Relaxed structures: Ag5NiSn2

In Ag5NiSn2, every Ni atom was replaced by Co or Pd. Each began in the structure of Ag5NiSn2, and the atoms and the lattice relaxed within its symmetry.

Ag5NiSn2 (R3m), unstable to distortion according to a learned potential, relaxed in PBEsol:
{"group": "R3m", "cell": {"a": 4.604, "c": 22.527}, "sites": [["Ag", "3a", 0, 0, 0.1234], ["Ag", "3a", 0, 0, 0.2539], ["Ag", "3a", 0, 0, 0.378], ["Ag", "3a", 0, 0, 0.7452], ["Ag", "3a", 0, 0, 0.8713], ["Ni", "3a", 0, 0, 0.6265], ["Sn", "3a", 0, 0, 0.5079], ["Sn", "3a", 0, 0, 0.9938]]}

Ag5NiSn2 (R3m), unstable to distortion according to a learned potential, relaxed in HSE06:
{"group": "R3m", "cell": {"a": 4.667, "c": 22.794}, "sites": [["Ag", "3a", 0, 0, 0.1291], ["Ag", "3a", 0, 0, 0.2553], ["Ag", "3a", 0, 0, 0.6214], ["Ag", "3a", 0, 0, 0.7457], ["Ag", "3a", 0, 0, 0.8765], ["Ni", "3a", 0, 0, 0.3741], ["Sn", "3a", 0, 0, 0.0069], ["Sn", "3a", 0, 0, 0.4909]]}

Ag5CoSn2 (R3m), spin-polarized, unstable to distortion according to a learned potential, relaxed in HSE06 (doubtful):
{"group": "R3m", "cell": {"a": 4.724, "c": 23.072}, "sites": [["Ag", "3a", 0, 0, 0.1266], ["Ag", "3a", 0, 0, 0.2533], ["Ag", "3a", 0, 0, 0.6239], ["Ag", "3a", 0, 0, 0.7473], ["Ag", "3a", 0, 0, 0.8748], ["Co", "3a", 0, 0, 0.3748], ["Sn", "3a", 0, 0, 0.0026], ["Sn", "3a", 0, 0, 0.4968]]}

Ag5PdSn2 (R3m), unstable to distortion according to a learned potential, relaxed in HSE06:
{"group": "R3m", "cell": {"a": 4.708, "c": 23.134}, "sites": [["Ag", "3a", 0, 0, 0.1265], ["Ag", "3a", 0, 0, 0.2509], ["Ag", "3a", 0, 0, 0.6236], ["Ag", "3a", 0, 0, 0.7491], ["Ag", "3a", 0, 0, 0.877], ["Pd", "3a", 0, 0, 0.3733], ["Sn", "3a", 0, 0, 0.0045], ["Sn", "3a", 0, 0, 0.495]]}
